CoPt3Se8 (R-3m)

The starting structure is a calculated one from the Alexandria database (agm006022250).

We optimised the atoms and lattice with plane-wave r2SCAN+rVV10 in our DFT code, keeping the symmetry. We then ran the hybrid HSE06 (our DFT code) and the hybrid HISS (our DFT code) on the result. For comparison we relaxed it with rVV10 (our DFT code).

Computing times, on virtual CPUs of a shared AMD EPYC server
Method | k-points | One run
r2SCAN+rVV10 (our DFT code) | 5×5×5 | 60 s on 1 CPU
r2SCAN+rVV10 (VASP) | 5×5×5 | not given
rVV10 (our DFT code) | 5×5×5 | 36 s on 1 CPU
r2SCAN+rVV10 (our DFT code, second run) | 5×5×5 | 47 s on 1 CPU
HISS (our DFT code) | 5×5×5 | 41 s on 8 CPUs
HSE06 (our DFT code) | 5×5×5 | 48 s on 8 CPUs
PBEsol+DMFT (w2dynamics) | 6×6×6 | not given
One run is the wall time to compute the 12-atom cell from scratch, at fixed geometry with those k-points, plus any analysis of its bands, orbitals and charges, which differs between methods. DMFT's k-points and times are for primitive cells, which can have fewer atoms, and one run covers its bands and all the iterations of its loop.

The properties listed below are for a state with no moment on Co. HSE06 tends to make a metal's bands too wide and its moments too large, so a GGA is often nearer to measurement. HISS tends to make a metal's bands too wide and its moments too large, so a GGA is often nearer to measurement. HISS is a doubly range-separated hybrid on PBE, with exact exchange only at middle range. The density of states is a broadened average over interpolated bands, and can be 20% or more from the value at the Fermi level itself.

{"space_group": "R-3m (No. 166, hexagonal axes)", "abc_angstrom": [7.3, 7.3, 16.591], "angles": [90, 90, 120], "sites": [["Co", "3a", 0, 0, 0], ["Se", "6c", 0, 0, 0.2535], ["Se", "18h", 0.1595, 0.319, 0.0774], ["Pt", "9e", 0, 0.5, 0]]}

Formation energy (eV/atom): r2SCAN+rVV10 gives −0.385, rVV10 gives −0.295
Volume per atom (Å³): r2SCAN+rVV10 gives 21.27, rVV10 gives 22.29
Density of states within 0.4 eV of E_F (states/eV per atom): r2SCAN+rVV10 gives 0.35, HSE06 gives 0.26, rVV10 gives 0.44, HISS gives 0.25
Highest phonon at Γ (cm⁻¹): rVV10 gives 237

It has no band gap in r2SCAN+rVV10. It has none in HISS or HSE06 either. Dynamical mean-field theory (PBEsol+DMFT in w2dynamics; U = 7.3 eV and J = 0.88 eV on Co d; a static U of 3 eV on Se p) describes the paramagnet at 600 K. Such results depend on U and J, and some true Mott insulators stay metals. The paramagnet is a Fermi liquid. It has a mass enhancement of 1.1 and no large unscreened d moment.

At 0 K, rVV10 finds almost no stiffness against one strain.